Hexagonal CoPt5 from first principles

The starting structure is a calculated one from the Alexandria database (agm003196893).

Method
The geometry is from r2SCAN (our DFT code, 500 eV cutoff) under symmetry constraints. Single-point runs followed with the hybrid HSE06 (our DFT code). Values from PBEsol (our DFT code) and the machine-learned potential PET-OMat-S follow a separate relaxation.

Computing times, on virtual CPUs of a shared AMD EPYC server
Method | k-points | One run
r2SCAN (our DFT code) | 10×10×9 | 83 s on 2 CPUs
r2SCAN (VASP) | 10×10×9 | not given
PBEsol (our DFT code) | 10×10×9 | 78 s on 1 CPU
MS-B86bl (VASP) | 10×10×9 | not given
r2SCAN (our DFT code, second run) | 10×10×9 | 79 s on 1 CPU
HSE06 (our DFT code) | 10×10×9 | 64 s on 16 CPUs
HISS (our DFT code) | 10×10×9 | 70 s on 16 CPUs
PET-OMat-S | n/a | under 1 s on 1 CPU
PBEsol+DMFT (w2dynamics) | 8×8×8 | not given
One run is the wall time to compute the 6-atom cell from scratch, at fixed geometry with those k-points, plus any analysis of its bands, orbitals and charges, which differs between methods. DMFT's k-points and times are for primitive cells, which can have fewer atoms, and one run covers its bands and all the iterations of its loop.

r2SCAN tends to overstate a metal's moments. HSE06 tends to make a metal's bands too wide and its moments too large, so a GGA is often nearer to measurement. The density of states is a broadened average over interpolated bands, and can be 20% or more from the value at the Fermi level itself. Bulk CoPt5 was computed with parallel spins. At its relaxed geometry under PBEsol, the lower of two antiparallel starts ends about 85 meV per magnetic atom higher, and no other order was tried.

Structure
The crystal is hexagonal (P-62m). Its primitive cell in fractional coordinates:
a, b, c = 4.757, 4.757, 4.549 Å; α, β, γ = 90°, 90°, 120°
Co 0 0 0
Pt 0.3333 0.6667 0
Pt 0.6667 0.3333 0
Pt 0.3294 0 0.5
Pt 0.6706 0.6706 0.5
Pt 0 0.3294 0.5

Stability
At 0 K, PBEsol finds no imaginary vibration at the zone centre.

Properties
Property | r2SCAN | HSE06 | PBEsol | PET-OMat-S
Formation energy (eV/atom) | −0.010 | n/a | 0.035 | 0.011
Spin moment per atom (μB) | 0.73 | 0.77 | 0.67 | n/a
Volume per atom (Å³) | 14.86 | n/a | 14.53 | 15.09
Bulk modulus (GPa) | n/a | n/a | 269 | 228
Density of states at E_F (states/eV per atom) | 1.05 | 0.71 | 1.42 | n/a
Shear modulus (GPa) | n/a | n/a | 74 | 54
Debye temperature from elasticity (K) | n/a | n/a | 266 | 229
Highest phonon at Γ (cm⁻¹) | n/a | n/a | 192 | 179

It has no band gap in r2SCAN, and the states at the Fermi level are mainly Pt d and Co d. It has none in HSE06 or HISS either. In VASP, r2SCAN gives a density of states at E_F of 1.21 states/eV per atom. Dynamical mean-field theory (PBEsol+DMFT in w2dynamics; U = 7.3 eV and J = 0.88 eV on Co d) describes the paramagnet at 600 K. Such results depend on U and J. The paramagnet is a metal whose quasiparticles are damped, so its mass enhancement is rough. It has a mass enhancement of 2.1 and unscreened d moments of up to 1.7 μB.